Relaxed structures: BaPt2Au4

In BaPt2Au4, every Au atom was replaced by Li, Cu or Zn. Each began in the structure of BaPt2Au4, and the atoms and the lattice relaxed within its symmetry.

BaPt2Au4 (I4/mmm), relaxed in PBEsol (our DFT code):
{"group": "I4/mmm", "cell": {"a": 7.004, "c": 5.476}, "sites": [["Au", "8h", 0.1974, 0.1974, 0.5], ["Ba", "2a", 0, 0, 0], ["Pt", "4d", 0, 0.5, 0.25]]}

BaPt2Au4 (I4/mmm), relaxed in vdW-DF-cx (VASP):
{"group": "I4/mmm", "cell": {"a": 7.026, "c": 5.487}, "sites": [["Au", "8h", 0.1972, 0.1972, 0.5], ["Ba", "2a", 0, 0, 0], ["Pt", "4d", 0, 0.5, 0.25]]}

BaPt2Au4 (I4/mmm), relaxed in SCAN (VASP):
{"group": "I4/mmm", "cell": {"a": 7.024, "c": 5.469}, "sites": [["Au", "8h", 0.1967, 0.1967, 0.5], ["Ba", "2a", 0, 0, 0], ["Pt", "4d", 0, 0.5, 0.25]]}

BaPt2Au4 (I4/mmm), relaxed in mBEEF (VASP):
{"group": "I4/mmm", "cell": {"a": 7.01, "c": 5.479}, "sites": [["Au", "8h", 0.1969, 0.1969, 0.5], ["Ba", "2a", 0, 0, 0], ["Pt", "4d", 0, 0.5, 0.25]]}

BaPt2Au4 (I4/mmm), relaxed in HSE06 (our DFT code):
{"group": "I4/mmm", "cell": {"a": 7.074, "c": 5.556}, "sites": [["Au", "8h", 0.1971, 0.1971, 0.5], ["Ba", "2a", 0, 0, 0], ["Pt", "4d", 0, 0.5, 0.25]]}

BaPt2Au4 (I4/mmm), relaxed in HSE03 (our DFT code):
{"group": "I4/mmm", "cell": {"a": 7.081, "c": 5.556}, "sites": [["Au", "8h", 0.197, 0.197, 0.5], ["Ba", "2a", 0, 0, 0], ["Pt", "4d", 0, 0.5, 0.25]]}

BaPt2Li4 (I4/mmm), relaxed in PBEsol (our DFT code):
{"group": "I4/mmm", "cell": {"a": 6.533, "c": 5.577}, "sites": [["Ba", "2a", 0, 0, 0], ["Li", "8h", 0.1974, 0.1974, 0.5], ["Pt", "4d", 0, 0.5, 0.25]]}

BaPt2Li4 (I4/mmm), relaxed in vdW-DF-cx (VASP):
{"group": "I4/mmm", "cell": {"a": 6.56, "c": 5.623}, "sites": [["Ba", "2a", 0, 0, 0], ["Li", "8h", 0.1971, 0.1971, 0.5], ["Pt", "4d", 0, 0.5, 0.25]]}

BaPt2Li4 (I4/mmm), relaxed in SCAN (VASP):
{"group": "I4/mmm", "cell": {"a": 6.516, "c": 5.554}, "sites": [["Ba", "2a", 0, 0, 0], ["Li", "8h", 0.2006, 0.2006, 0.5], ["Pt", "4d", 0, 0.5, 0.25]]}

BaPt2Li4 (I4/mmm), relaxed in mBEEF (VASP):
{"group": "I4/mmm", "cell": {"a": 6.541, "c": 5.553}, "sites": [["Ba", "2a", 0, 0, 0], ["Li", "8h", 0.1994, 0.1994, 0.5], ["Pt", "4d", 0, 0.5, 0.25]]}

BaPt2Li4 (I4/mmm), relaxed in HSE06 (our DFT code):
{"group": "I4/mmm", "cell": {"a": 6.569, "c": 5.7}, "sites": [["Ba", "2a", 0, 0, 0], ["Li", "8h", 0.1974, 0.1974, 0.5], ["Pt", "4d", 0, 0.5, 0.25]]}

BaPt2Li4 (I4/mmm), relaxed in HSE03 (our DFT code):
{"group": "I4/mmm", "cell": {"a": 6.577, "c": 5.695}, "sites": [["Ba", "2a", 0, 0, 0], ["Li", "8h", 0.1973, 0.1973, 0.5], ["Pt", "4d", 0, 0.5, 0.25]]}

BaPt2Cu4 (I4/mmm), relaxed in PBEsol (our DFT code):
{"group": "I4/mmm", "cell": {"a": 6.418, "c": 5.379}, "sites": [["Ba", "2a", 0, 0, 0], ["Cu", "8h", 0.1903, 0.1903, 0.5], ["Pt", "4d", 0, 0.5, 0.25]]}

BaPt2Cu4 (I4/mmm), relaxed in vdW-DF-cx (VASP):
{"group": "I4/mmm", "cell": {"a": 6.447, "c": 5.398}, "sites": [["Ba", "2a", 0, 0, 0], ["Cu", "8h", 0.19, 0.19, 0.5], ["Pt", "4d", 0, 0.5, 0.25]]}

BaPt2Cu4 (I4/mmm), relaxed in SCAN (VASP):
{"group": "I4/mmm", "cell": {"a": 6.417, "c": 5.355}, "sites": [["Ba", "2a", 0, 0, 0], ["Cu", "8h", 0.19, 0.19, 0.5], ["Pt", "4d", 0, 0.5, 0.25]]}

BaPt2Cu4 (I4/mmm), relaxed in mBEEF (VASP):
{"group": "I4/mmm", "cell": {"a": 6.447, "c": 5.376}, "sites": [["Ba", "2a", 0, 0, 0], ["Cu", "8h", 0.193, 0.193, 0.5], ["Pt", "4d", 0, 0.5, 0.25]]}

BaPt2Cu4 (I4/mmm), relaxed in HSE06 (our DFT code):
{"group": "I4/mmm", "cell": {"a": 6.519, "c": 5.471}, "sites": [["Ba", "2a", 0, 0, 0], ["Cu", "8h", 0.1904, 0.1904, 0.5], ["Pt", "4d", 0, 0.5, 0.25]]}

BaPt2Cu4 (I4/mmm), relaxed in HSE03 (our DFT code):
{"group": "I4/mmm", "cell": {"a": 6.525, "c": 5.47}, "sites": [["Ba", "2a", 0, 0, 0], ["Cu", "8h", 0.1903, 0.1903, 0.5], ["Pt", "4d", 0, 0.5, 0.25]]}

BaPt2Zn4 (I4/mmm), relaxed in PBEsol (our DFT code):
{"group": "I4/mmm", "cell": {"a": 6.616, "c": 5.454}, "sites": [["Ba", "2a", 0, 0, 0], ["Pt", "4d", 0, 0.5, 0.25], ["Zn", "8h", 0.1878, 0.1878, 0.5]]}

BaPt2Zn4 (I4/mmm), relaxed in vdW-DF-cx (VASP):
{"group": "I4/mmm", "cell": {"a": 6.646, "c": 5.473}, "sites": [["Ba", "2a", 0, 0, 0], ["Pt", "4d", 0, 0.5, 0.25], ["Zn", "8h", 0.1878, 0.1878, 0.5]]}

BaPt2Zn4 (I4/mmm), relaxed in SCAN (VASP):
{"group": "I4/mmm", "cell": {"a": 6.614, "c": 5.439}, "sites": [["Ba", "2a", 0, 0, 0], ["Pt", "4d", 0, 0.5, 0.25], ["Zn", "8h", 0.1878, 0.1878, 0.5]]}

BaPt2Zn4 (I4/mmm), relaxed in mBEEF (VASP):
{"group": "I4/mmm", "cell": {"a": 6.678, "c": 5.47}, "sites": [["Ba", "2a", 0, 0, 0], ["Pt", "4d", 0, 0.5, 0.25], ["Zn", "8h", 0.186, 0.186, 0.5]]}

BaPt2Zn4 (I4/mmm), relaxed in HSE06 (our DFT code):
{"group": "I4/mmm", "cell": {"a": 6.714, "c": 5.52}, "sites": [["Ba", "2a", 0, 0, 0], ["Pt", "4d", 0, 0.5, 0.25], ["Zn", "8h", 0.1884, 0.1884, 0.5]]}

BaPt2Zn4 (I4/mmm), relaxed in HSE03 (our DFT code):
{"group": "I4/mmm", "cell": {"a": 6.722, "c": 5.524}, "sites": [["Ba", "2a", 0, 0, 0], ["Pt", "4d", 0, 0.5, 0.25], ["Zn", "8h", 0.1884, 0.1884, 0.5]]}

BaPt2Li4 (I4/mmm), held on the lattice of BaPt2Au4, relaxed in r2SCAN (our DFT code):
{"group": "I4/mmm", "cell": {"a": 7.08, "c": 5.536}, "sites": [["Ba", "2a", 0, 0, 0], ["Li", "8h", 0.1991, 0.1991, 0.5], ["Pt", "4d", 0, 0.5, 0.25]]}

BaPt2Li4 (I4/mmm), held on the lattice of BaPt2Au4, relaxed in PBEsol (our DFT code):
{"group": "I4/mmm", "cell": {"a": 7.004, "c": 5.476}, "sites": [["Ba", "2a", 0, 0, 0], ["Li", "8h", 0.199, 0.199, 0.5], ["Pt", "4d", 0, 0.5, 0.25]]}

BaPt2Li4 (I4/mmm), held on the lattice of BaPt2Au4, relaxed in vdW-DF-cx (VASP):
{"group": "I4/mmm", "cell": {"a": 7.026, "c": 5.487}, "sites": [["Ba", "2a", 0, 0, 0], ["Li", "8h", 0.1984, 0.1984, 0.5], ["Pt", "4d", 0, 0.5, 0.25]]}

BaPt2Li4 (I4/mmm), held on the lattice of BaPt2Au4, relaxed in SCAN (VASP):
{"group": "I4/mmm", "cell": {"a": 7.024, "c": 5.469}, "sites": [["Ba", "2a", 0, 0, 0], ["Li", "8h", 0.2023, 0.2023, 0.5], ["Pt", "4d", 0, 0.5, 0.25]]}

BaPt2Li4 (I4/mmm), held on the lattice of BaPt2Au4, relaxed in mBEEF (VASP):
{"group": "I4/mmm", "cell": {"a": 7.01, "c": 5.479}, "sites": [["Ba", "2a", 0, 0, 0], ["Li", "8h", 0.2013, 0.2013, 0.5], ["Pt", "4d", 0, 0.5, 0.25]]}

BaPt2Li4 (I4/mmm), held on the lattice of BaPt2Au4, relaxed in HSE06 (our DFT code):
{"group": "I4/mmm", "cell": {"a": 7.073, "c": 5.556}, "sites": [["Ba", "2a", 0, 0, 0], ["Li", "8h", 0.199, 0.199, 0.5], ["Pt", "4d", 0, 0.5, 0.25]]}

BaPt2Li4 (I4/mmm), held on the lattice of BaPt2Au4, relaxed in HSE03 (our DFT code):
{"group": "I4/mmm", "cell": {"a": 7.081, "c": 5.556}, "sites": [["Ba", "2a", 0, 0, 0], ["Li", "8h", 0.1989, 0.1989, 0.5], ["Pt", "4d", 0, 0.5, 0.25]]}
